Triclinic Mg3HgZn2S2Se4 from first principles

This crystal was derived from Cd2ZnSSe2 (Imm2; itself made from CdSe by substitution) by replacing Cd by Mg, then replacing 25% of the Mg by Hg in an ordered pattern.

Structure relaxed by r2SCAN in our DFT code. Also run on that structure: G0W0@r2SCAN (VASP). Relaxed separately: PBEsol (our DFT code).

Computing times, on virtual CPUs of a shared AMD EPYC server
Method | k-points | One run
r2SCAN (our DFT code) | 4×4×4 | 2.4 min on 1 CPU
PBEsol (our DFT code) | 4×4×4 | 1.7 min on 1 CPU
r2SCAN+D4 (our DFT code) | 4×4×4 | 75 s on 1 CPU
HSE06 (our DFT code) | 2×2×2 | 63 s on 1 CPU
G0W0@r2SCAN (VASP) | 2×2×2 | not given
evGW0@PBEsol (VASP) | 2×2×2 | not given
One run is the wall time to compute the 12-atom cell from scratch, at fixed geometry with those k-points, plus any analysis of its bands, orbitals and charges, which differs between methods. Semilocal runs correct the energies, forces and stresses of HSE06 (our DFT code) for a coarse k-mesh, and a single run's time leaves them out.

The G0W0@r2SCAN gap is rough, as its basis and k-mesh aren't fully converged. Spin-orbit coupling is left out of the properties listed below, though the crystal holds Hg. The formation energy's elemental references include the S8 molecule.

Property | Method and value
Band gap (eV) | r2SCAN gives 1.91, G0W0@r2SCAN gives 2.75, PBEsol gives 1.34
Formation energy (eV/atom) | r2SCAN gives −1.082, PBEsol gives −0.893
Volume per atom (Å³) | r2SCAN gives 24.30, PBEsol gives 23.98
Mean static permittivity | PBEsol gives 9.7

In r2SCAN the gap is direct in this ordered cell; the valence edge is mainly Se p. The self-consistent evGW0@PBEsol in the program VASP gives a band gap of 2.59 eV.

At 0 K, r2SCAN finds no imaginary vibration at the zone centre.

Triclinic, P1 (No. 1), with a = 7.088 Å, b = 7.089 Å, c = 7.116 Å, α = 80.3°, β = 60.2°, γ = 70.0°
S (0.366, 0.866, 0.001), (0.857, 0.364, 0.011)
Zn (0.005, 0.006, 0.004), (0.507, 0.507, 0.999)
Se (0.556, 0.376, 0.675), (0.037, 0.894, 0.678), (0.222, 0.376, 0.309), (0.718, 0.880, 0.324)
Hg (0.156, 0.496, 0.679)
Mg (0.652, 0.993, 0.683), (0.338, 0.993, 0.317), (0.836, 0.498, 0.318)